Hf5MoRu4 (P4/mmm)

The starting structure is a calculated one from the Alexandria database (agm006113131).

How was it computed?
The geometry is from r2SCAN (our DFT code, 500 eV cutoff) under symmetry constraints. Single-point runs followed with the hybrid HSE06 (our DFT code). Values from PBEsol (our DFT code) and the machine-learned potential PET-OMat-S follow a separate relaxation.

Computing times, on virtual CPUs of a shared AMD EPYC server
Method | k-points | One run
r2SCAN (our DFT code) | 10×10×2 | 88 s on 1 CPU
r2SCAN (VASP) | 10×10×2 | not given
PBEsol (our DFT code) | 10×10×2 | 45 s on 1 CPU
r2SCAN+D3(BJ)-ATM (our DFT code) | 10×10×2 | 51 s on 1 CPU
HSE06 (our DFT code) | 10×10×2 | 48 s on 8 CPUs
HISS (our DFT code) | 10×10×2 | 56 s on 8 CPUs
PET-OMat-S | n/a | under 1 s on 1 CPU
One run is the wall time to compute the 10-atom cell from scratch, at fixed geometry with those k-points, plus any analysis of its bands, orbitals and charges, which differs between methods.

HSE06 tends to make a metal's bands too wide and its moments too large, so a GGA is often nearer to measurement. The density of states is a broadened average over interpolated bands, and can be 20% or more from the value at the Fermi level itself.

What does the calculation predict?
Property | r2SCAN | HSE06 | PBEsol | PET-OMat-S
Formation energy (eV/atom) | −0.688 | n/a | −0.609 | −0.634
Volume per atom (Å³) | 17.12 | n/a | 16.76 | 17.28
Bulk modulus (GPa) | n/a | n/a | 204 | 186
Density of states at E_F (states/eV per atom) | 0.43 | 0.36 | 0.46 | n/a
Shear modulus (GPa) | n/a | n/a | 95 | 85
Debye temperature from elasticity (K) | n/a | n/a | 341 | 325
Highest phonon at Γ (cm⁻¹) | n/a | n/a | 220 | 208

It has no band gap in r2SCAN. It has none in HSE06 or HISS either.

What is known of its stability?
At 0 K, PBEsol finds no imaginary vibration at the zone centre.

Where are the atoms?
data_Hf5MoRu4
_symmetry_space_group_name_H-M 'P4/mmm'
_symmetry_Int_Tables_number 123
_cell_length_a 3.234
_cell_length_b 3.234
_cell_length_c 16.366
_cell_angle_alpha 90
_cell_angle_beta 90
_cell_angle_gamma 90
loop_
_atom_site_label
_atom_site_fract_x
_atom_site_fract_y
_atom_site_fract_z
Mo1 0.5 0.5 0.5
Ru1 0.5 0.5 0.0983
Ru2 0.5 0.5 0.2947
Hf1 0 0 0
Hf2 0 0 0.1986
Hf3 0 0 0.3968